Relaxed structures: La4Y2O9

In La4Y2O9, every Y atom was replaced by Sc or Lu. Each began in the structure of La4Y2O9, and the atoms and the lattice relaxed within its symmetry.

La4Y2O9 (P-3m1), relaxed in PBEsol:
{"group": "P-3m1", "cell": {"a": 3.823, "c": 17.865}, "sites": [["La", "2d", "1/3", "2/3", 0.0854], ["La", "2d", "1/3", "2/3", 0.738], ["O", "1a", 0, 0, 0], ["O", "2c", 0, 0, 0.3458], ["O", "2d", "1/3", "2/3", 0.2231], ["O", "2d", "1/3", "2/3", 0.5475], ["O", "2d", "1/3", "2/3", 0.8757], ["Y", "2d", "1/3", "2/3", 0.4231]]}

La4Y2O9 (P-3m1), relaxed in r2SCAN:
{"group": "P-3m1", "cell": {"a": 3.847, "c": 18.112}, "sites": [["La", "2d", "1/3", "2/3", 0.0857], ["La", "2d", "1/3", "2/3", 0.7379], ["O", "1a", 0, 0, 0], ["O", "2c", 0, 0, 0.3464], ["O", "2d", "1/3", "2/3", 0.2236], ["O", "2d", "1/3", "2/3", 0.5471], ["O", "2d", "1/3", "2/3", 0.8758], ["Y", "2d", "1/3", "2/3", 0.4236]]}

La4Y2O9 (P-3m1), relaxed in r2SCAN+D3(BJ)-ATM:
{"group": "P-3m1", "cell": {"a": 3.842, "c": 18.028}, "sites": [["La", "2d", "1/3", "2/3", 0.0856], ["La", "2d", "1/3", "2/3", 0.7377], ["O", "1a", 0, 0, 0], ["O", "2c", 0, 0, 0.3464], ["O", "2d", "1/3", "2/3", 0.2236], ["O", "2d", "1/3", "2/3", 0.5473], ["O", "2d", "1/3", "2/3", 0.8757], ["Y", "2d", "1/3", "2/3", 0.4234]]}

La4Sc2O9 (P-3m1), unstable to distortion according to a learned potential, relaxed in PBEsol:
{"group": "P-3m1", "cell": {"a": 3.769, "c": 17.426}, "sites": [["La", "2d", "1/3", "2/3", 0.0891], ["La", "2d", "1/3", "2/3", 0.7268], ["O", "1a", 0, 0, 0], ["O", "2c", 0, 0, 0.359], ["O", "2d", "1/3", "2/3", 0.2318], ["O", "2d", "1/3", "2/3", 0.5453], ["O", "2d", "1/3", "2/3", 0.8696], ["Sc", "2d", "1/3", "2/3", 0.4312]]}

La4Sc2O9 (P-3m1), unstable to distortion according to a learned potential, relaxed in r2SCAN:
{"group": "P-3m1", "cell": {"a": 3.79, "c": 17.684}, "sites": [["La", "2d", "1/3", "2/3", 0.0893], ["La", "2d", "1/3", "2/3", 0.7267], ["O", "1a", 0, 0, 0], ["O", "2c", 0, 0, 0.3597], ["O", "2d", "1/3", "2/3", 0.2323], ["O", "2d", "1/3", "2/3", 0.5445], ["O", "2d", "1/3", "2/3", 0.8697], ["Sc", "2d", "1/3", "2/3", 0.4318]]}

La4Sc2O9 (P-3m1), unstable to distortion according to a learned potential, relaxed in r2SCAN+D3(BJ)-ATM:
{"group": "P-3m1", "cell": {"a": 3.784, "c": 17.601}, "sites": [["La", "2d", "1/3", "2/3", 0.0892], ["La", "2d", "1/3", "2/3", 0.7264], ["O", "1a", 0, 0, 0], ["O", "2c", 0, 0, 0.3598], ["O", "2d", "1/3", "2/3", 0.2324], ["O", "2d", "1/3", "2/3", 0.5447], ["O", "2d", "1/3", "2/3", 0.8696], ["Sc", "2d", "1/3", "2/3", 0.4316]]}

La4Lu2O9 (P-3m1), relaxed in PBEsol:
{"group": "P-3m1", "cell": {"a": 3.8, "c": 17.767}, "sites": [["La", "2d", "1/3", "2/3", 0.0866], ["La", "2d", "1/3", "2/3", 0.7347], ["Lu", "2d", "1/3", "2/3", 0.4253], ["O", "1a", 0, 0, 0], ["O", "2c", 0, 0, 0.3498], ["O", "2d", "1/3", "2/3", 0.2256], ["O", "2d", "1/3", "2/3", 0.5471], ["O", "2d", "1/3", "2/3", 0.8738]]}

La4Lu2O9 (P-3m1), relaxed in r2SCAN:
{"group": "P-3m1", "cell": {"a": 3.822, "c": 18.003}, "sites": [["La", "2d", "1/3", "2/3", 0.0869], ["La", "2d", "1/3", "2/3", 0.7342], ["Lu", "2d", "1/3", "2/3", 0.426], ["O", "1a", 0, 0, 0], ["O", "2c", 0, 0, 0.3509], ["O", "2d", "1/3", "2/3", 0.2263], ["O", "2d", "1/3", "2/3", 0.5465], ["O", "2d", "1/3", "2/3", 0.8737]]}

La4Lu2O9 (P-3m1), relaxed in r2SCAN+D3(BJ)-ATM:
{"group": "P-3m1", "cell": {"a": 3.817, "c": 17.921}, "sites": [["La", "2d", "1/3", "2/3", 0.0868], ["La", "2d", "1/3", "2/3", 0.734], ["Lu", "2d", "1/3", "2/3", 0.4258], ["O", "1a", 0, 0, 0], ["O", "2c", 0, 0, 0.3509], ["O", "2d", "1/3", "2/3", 0.2264], ["O", "2d", "1/3", "2/3", 0.5467], ["O", "2d", "1/3", "2/3", 0.8736]]}

La4Sc2O9 (P-3m1), held on the lattice of La4Y2O9, relaxed in HSE06:
{"group": "P-3m1", "cell": {"a": 3.834, "c": 18.127}, "sites": [["La", "2d", "1/3", "2/3", 0.0899], ["La", "2d", "1/3", "2/3", 0.7286], ["O", "1a", 0, 0, 0], ["O", "2c", 0, 0, 0.3586], ["O", "2d", "1/3", "2/3", 0.2321], ["O", "2d", "1/3", "2/3", 0.5428], ["O", "2d", "1/3", "2/3", 0.8708], ["Sc", "2d", "1/3", "2/3", 0.4329]]}

La4Sc2O9 (P-3m1), held on the lattice of La4Y2O9, relaxed in PBEsol:
{"group": "P-3m1", "cell": {"a": 3.823, "c": 17.865}, "sites": [["La", "2d", "1/3", "2/3", 0.0898], ["La", "2d", "1/3", "2/3", 0.7281], ["O", "1a", 0, 0, 0], ["O", "2c", 0, 0, 0.3584], ["O", "2d", "1/3", "2/3", 0.2318], ["O", "2d", "1/3", "2/3", 0.5438], ["O", "2d", "1/3", "2/3", 0.8702], ["Sc", "2d", "1/3", "2/3", 0.4323]]}

La4Sc2O9 (P-3m1), held on the lattice of La4Y2O9, relaxed in r2SCAN:
{"group": "P-3m1", "cell": {"a": 3.847, "c": 18.113}, "sites": [["La", "2d", "1/3", "2/3", 0.0899], ["La", "2d", "1/3", "2/3", 0.7278], ["O", "1a", 0, 0, 0], ["O", "2c", 0, 0, 0.3592], ["O", "2d", "1/3", "2/3", 0.2325], ["O", "2d", "1/3", "2/3", 0.5431], ["O", "2d", "1/3", "2/3", 0.8704], ["Sc", "2d", "1/3", "2/3", 0.4329]]}

La4Sc2O9 (P-3m1), held on the lattice of La4Y2O9, relaxed in r2SCAN+D3(BJ)-ATM:
{"group": "P-3m1", "cell": {"a": 3.842, "c": 18.028}, "sites": [["La", "2d", "1/3", "2/3", 0.0899], ["La", "2d", "1/3", "2/3", 0.7275], ["O", "1a", 0, 0, 0], ["O", "2c", 0, 0, 0.3594], ["O", "2d", "1/3", "2/3", 0.2326], ["O", "2d", "1/3", "2/3", 0.5433], ["O", "2d", "1/3", "2/3", 0.8703], ["Sc", "2d", "1/3", "2/3", 0.4327]]}
